Relaxed structures: HfZrTi2Ni4Ge4

Shear strain was applied to HfZrTi2Ni4Ge4 between [010] and [001]. The strain is the decrease of the right angle between them, in hundredths of a radian. Indices refer to the conventional cell of the ordered crystal (Pm). On the hexagonal axes of the simpler crystal in which Zr and Hf aren't told apart, [010] is of the type <11-20>. Only the atoms relaxed in the strained cells.

HfZrTi2Ni4Ge4 (Pm), +1.12% shear strain between [010] and [001], relaxed in HSE06:
12
Lattice="-4.0428 -0.0226 0 -0.013 -2.3267 6.6036 0.0393 7.0211 -0.0006" pbc="T T T"
Ti -0.003 0.01 0.003
Zr -2.005 3.497 -0.001
Ni -4.028 2.253 0.803
Ni -1.99 5.886 0.84
Ge -2.01 1.113 1.639
Ge -4.015 4.723 1.677
Ti -2.03 -1.165 3.305
Hf 0.009 2.346 3.301
Ni -2.013 1.105 4.104
Ni 0.025 4.732 4.142
Ge -4.038 -0.061 4.929
Ge -2 3.57 4.968

HfZrTi2Ni4Ge4 (Pm), +1.12% shear strain between [010] and [001], relaxed in PBEsol:
12
Lattice="-4.0293 -0.0226 0 -0.013 -2.3188 6.5818 0.0392 6.9993 0" pbc="T T T"
Ti -0.003 0.005 0.002
Zr -1.999 3.489 0.001
Ni -4.014 2.248 0.804
Ni -1.983 5.867 0.838
Ge -2.003 1.112 1.636
Ge -4.002 4.706 1.673
Ti -2.024 -1.165 3.293
Hf 0.009 2.342 3.291
Ni -2.006 1.107 4.09
Ni 0.025 4.715 4.128
Ge -4.024 -0.058 4.913
Ge -1.994 3.557 4.95

HfZrTi2Ni4Ge4 (Pm), +1.12% shear strain between [010] and [001], relaxed in r2SCAN:
12
Lattice="-4.0498 -0.0227 0 -0.0131 -2.3307 6.6156 0.0394 7.0346 -0.0002" pbc="T T T"
Ti -0.003 0.008 0.003
Zr -2.009 3.504 0
Ni -4.035 2.256 0.808
Ni -1.993 5.899 0.843
Ge -2.014 1.118 1.646
Ge -4.022 4.73 1.683
Ti -2.034 -1.168 3.31
Hf 0.009 2.352 3.307
Ni -2.016 1.111 4.109
Ni 0.025 4.74 4.149
Ge -4.045 -0.058 4.937
Ge -2.004 3.575 4.974

HfZrTi2Ni4Ge4 (Pm), +1.12% shear strain between [010] and [001], relaxed in r2SCAN+rVV10:
12
Lattice="-4.0382 -0.0226 0 -0.013 -2.3241 6.5967 0.0393 7.0144 -0.0003" pbc="T T T"
Ti -0.003 0.007 0.003
Zr -2.003 3.495 0
Ni -4.023 2.25 0.806
Ni -1.987 5.882 0.84
Ge -2.008 1.115 1.642
Ge -4.011 4.716 1.678
Ti -2.028 -1.166 3.301
Hf 0.009 2.346 3.297
Ni -2.01 1.108 4.098
Ni 0.025 4.726 4.137
Ge -4.034 -0.058 4.923
Ge -1.998 3.564 4.96

HfZrTi2Ni4Ge4 (Pm), +2.25% shear strain between [010] and [001], relaxed in HSE06:
12
Lattice="-4.0428 -0.0455 0 -0.0262 -2.3267 6.6036 0.079 7.0211 -0.0006" pbc="T T T"
Ti -0.005 0.01 0.003
Ni -4.013 2.23 0.803
Ni -1.959 5.875 0.841
Ge -1.999 1.101 1.64
Ge -3.988 4.7 1.678
Ti -2.04 -1.176 3.305
Hf 0.019 2.346 3.3
Ni -2.004 1.094 4.104
Ni 0.05 4.732 4.142
Ge -4.033 -0.084 4.93
Ge -1.979 3.559 4.969
Zr -2.015 1.158 6.603

HfZrTi2Ni4Ge4 (Pm), +2.25% shear strain between [010] and [001], relaxed in PBEsol:
12
Lattice="-4.0293 -0.0453 0 -0.0261 -2.3188 6.5818 0.0787 6.9993 0" pbc="T T T"
Ti -0.006 0.005 0.001
Zr -1.983 3.478 0.001
Ni -3.999 2.226 0.804
Ni -1.951 5.856 0.838
Ge -1.992 1.101 1.636
Ge -3.974 4.683 1.673
Ti -2.034 -1.176 3.292
Hf 0.018 2.342 3.291
Ni -1.997 1.096 4.09
Ni 0.05 4.715 4.128
Ge -4.02 -0.08 4.914
Ge -1.972 3.545 4.951

HfZrTi2Ni4Ge4 (Pm), +2.25% shear strain between [010] and [001], relaxed in r2SCAN:
12
Lattice="-4.0498 -0.0456 0 -0.0262 -2.3307 6.6156 0.0791 7.0346 -0.0002" pbc="T T T"
Ti -0.005 0.008 0.002
Zr -1.992 3.493 0
Ni -4.02 2.234 0.808
Ni -1.961 5.887 0.843
Ge -2.003 1.106 1.647
Ge -3.995 4.707 1.683
Ti -2.043 -1.18 3.31
Hf 0.019 2.352 3.307
Ni -2.007 1.099 4.109
Ni 0.05 4.74 4.149
Ge -4.041 -0.081 4.937
Ge -1.983 3.563 4.975

HfZrTi2Ni4Ge4 (Pm), +2.25% shear strain between [010] and [001], relaxed in r2SCAN+rVV10:
12
Lattice="-4.0382 -0.0454 0 -0.0261 -2.3241 6.5967 0.0789 7.0144 -0.0003" pbc="T T T"
Ti -0.006 0.007 0.002
Zr -1.987 3.483 0
Ni -4.008 2.228 0.806
Ni -1.955 5.87 0.84
Ge -1.997 1.103 1.642
Ge -3.983 4.693 1.678
Ti -2.038 -1.177 3.3
Hf 0.019 2.345 3.297
Ni -2.002 1.097 4.097
Ni 0.05 4.726 4.137
Ge -4.029 -0.081 4.923
Ge -1.977 3.553 4.96

HfZrTi2Ni4Ge4 (Pm), +3.38% shear strain between [010] and [001], relaxed in HSE06:
12
Lattice="-4.0428 -0.0683 0 -0.0393 -2.3267 6.6036 0.1187 7.0211 -0.0006" pbc="T T T"
Ti -0.008 0.01 0.002
Ni -3.998 2.208 0.803
Ni -1.927 5.864 0.841
Ge -1.988 1.09 1.64
Ge -3.96 4.678 1.679
Ti -2.049 -1.188 3.304
Hf 0.028 2.346 3.3
Ni -1.995 1.083 4.103
Ni 0.074 4.732 4.143
Ge -4.029 -0.106 4.93
Ge -1.958 3.547 4.97
Zr -2.012 1.147 6.602

HfZrTi2Ni4Ge4 (Pm), +3.38% shear strain between [010] and [001], relaxed in PBEsol:
12
Lattice="-4.0293 -0.0681 0 -0.0392 -2.3188 6.5818 0.1183 6.9993 0" pbc="T T T"
Ti -0.009 0.005 0.001
Zr -1.966 3.466 0
Ni -3.984 2.203 0.803
Ni -1.919 5.844 0.838
Ge -1.981 1.09 1.637
Ge -3.946 4.66 1.674
Ti -2.043 -1.188 3.292
Hf 0.028 2.342 3.29
Ni -1.988 1.084 4.09
Ni 0.075 4.715 4.128
Ge -4.015 -0.103 4.914
Ge -1.951 3.534 4.952

HfZrTi2Ni4Ge4 (Pm), +3.38% shear strain between [010] and [001], relaxed in r2SCAN:
12
Lattice="-4.0498 -0.0684 0 -0.0394 -2.3307 6.6156 0.1189 7.0346 -0.0002" pbc="T T T"
Ti -0.008 0.008 0.002
Zr -1.976 3.481 -0.001
Ni -4.005 2.211 0.807
Ni -1.929 5.876 0.843
Ge -1.992 1.095 1.647
Ge -3.967 4.684 1.684
Ti -2.052 -1.191 3.309
Hf 0.028 2.352 3.306
Ni -1.999 1.088 4.109
Ni 0.076 4.74 4.149
Ge -4.037 -0.104 4.938
Ge -1.961 3.552 4.975

HfZrTi2Ni4Ge4 (Pm), +3.38% shear strain between [010] and [001], relaxed in r2SCAN+rVV10:
12
Lattice="-4.0382 -0.0682 0 -0.0393 -2.3241 6.5967 0.1186 7.0144 -0.0003" pbc="T T T"
Ti -0.008 0.007 0.002
Zr -1.97 3.472 -0.001
Ni -3.993 2.205 0.805
Ni -1.923 5.859 0.84
Ge -1.986 1.092 1.643
Ge -3.956 4.671 1.679
Ti -2.047 -1.189 3.3
Hf 0.028 2.345 3.297
Ni -1.993 1.085 4.097
Ni 0.075 4.726 4.137
Ge -4.025 -0.103 4.924
Ge -1.956 3.541 4.961
